Relaxed structures: GaAs

In GaAs, one Ga atom in 16 was replaced by B or Fe. All runs used one cell of 32 atoms, in which the atoms and the lattice relaxed.

B substituting for Ga in GaAs (F-43m), 1 in 16, relaxed in r2SCAN (VASP):
{"group": "I-43m", "cell": {"a": 11.227}, "sites": [["As", "8c", 0.111, 0.111, 0.111], ["As", "24g", 0.124, 0.3725, 0.3725], ["B", "2a", 0, 0, 0], ["Ga", "6b", 0, 0, 0.5], ["Ga", "24g", 0.0013, 0.2452, 0.7548]]}

B substituting for Ga in GaAs (F-43m), 1 in 16, relaxed in PBE (GPAW):
{"group": "I-43m", "cell": {"a": 11.413}, "sites": [["As", "8c", 0.1098, 0.1098, 0.1098], ["As", "24g", 0.1237, 0.3723, 0.3723], ["B", "2a", 0, 0, 0], ["Ga", "6b", 0, 0, 0.5], ["Ga", "24g", 0.0016, 0.2447, 0.7553]]}

Fe substituting for Ga in GaAs (F-43m), 1 in 16, spin-polarized, relaxed in r2SCAN (VASP):
{"group": "I-43m", "cell": {"a": 11.335}, "sites": [["As", "8c", 0.1236, 0.1236, 0.1236], ["As", "24g", 0.1248, 0.1248, 0.6254], ["Fe", "2a", 0, 0, 0], ["Ga", "6b", 0, 0, 0.5], ["Ga", "24g", 0.0007, 0.2499, 0.2499]]}

Fe substituting for Ga in GaAs (F-43m), 1 in 16, spin-polarized, relaxed in PBE (GPAW):
{"group": "I-43m", "cell": {"a": 11.512}, "sites": [["As", "8c", 0.1208, 0.1208, 0.1208], ["As", "24g", 0.125, 0.125, 0.6256], ["Fe", "2a", 0, 0, 0], ["Ga", "6b", 0, 0, 0.5], ["Ga", "24g", 0.0013, 0.249, 0.249]]}
